Mn2Co5Si (Pbam)

This crystal was derived from Mn2Ni5Si (Pbam) by replacing Ni by Co.

Method
Structure relaxed by r2SCAN in the program VASP. Also run on that structure: vdW-DF2 (VASP). Relaxed separately: PBEsol (VASP) and the machine-learned potential MACE-MPA-0.

Computing times, on virtual CPUs of a shared Intel Xeon server
Method | k-points | One run
r2SCAN (VASP) | 6×3×8 | not given
PBEsol (VASP) | 6×3×8 | not given
vdW-DF2 (VASP) | 6×3×8 | not given
MACE-MPA-0 | n/a | under 1 s on 1 CPU
PBEsol+DMFT (w2dynamics) | 10×8×4 | 15 min on 16 CPUs
One run is the wall time to compute the 16-atom cell from scratch, at fixed geometry with those k-points, plus any analysis of its bands, orbitals and charges, which differs between methods. DMFT's k-points and times are for primitive cells, which can have fewer atoms, and one run covers its bands and all the iterations of its loop.

r2SCAN tends to overstate a metal's moments. The formation energy's elemental references include antiferromagnetic fcc Mn. vdW-DF2 is the second nonlocal van der Waals functional, made for molecules. The density of states is a broadened average over interpolated bands, and can be 20% or more from the value at the Fermi level itself. The spins were started parallel, and another order may lie lower. A review of the runs doubts the spin moment per atom from vdW-DF2 (VASP), as the result may owe much to the strain of another method's geometry.

Structure
{"space_group": "Pbam (No. 55)", "abc_angstrom": [4.839, 9.545, 3.912], "angles": [90, 90, 90], "sites": [["Si", "2d", 0, 0.5, 0.5], ["Mn", "4g", 0.1748, 0.1222, 0], ["Co", "2b", 0, 0, 0.5], ["Co", "4g", 0.1748, 0.3802, 0], ["Co", "4h", 0.3654, 0.2539, 0.5]]}

Properties
Property | r2SCAN | PBEsol | MACE-MPA-0 | vdW-DF2
Formation energy (eV/atom) | −0.184 | −0.200 | −0.181 | n/a
Spin moment per atom (μB) | 1.73 | 0.91 | n/a | 1.32
Volume per atom (Å³) | 11.29 | 10.42 | 11.08 | n/a
Bulk modulus (GPa) | n/a | n/a | 175 | n/a
Density of states within 0.4 eV of E_F (states/eV per atom) | 0.72 | 1.11 | n/a | 1.08

It has no band gap in r2SCAN, and the states at the Fermi level are mainly Co d. Dynamical mean-field theory (PBEsol+DMFT in w2dynamics; U = 7.3 eV and J = 0.88 eV on Co d; U = 6 eV and J = 0.76 eV on Mn d) describes the paramagnet at 600 K. Such results depend on U and J. The paramagnet is a metal whose carriers scatter off the localised d electrons of Mn, so no mass enhancement is given. It has unscreened d moments of up to 3.2 μB.

Stability
At 0 K, MACE-MPA-0 finds no imaginary vibration in a supercell of 64 atoms.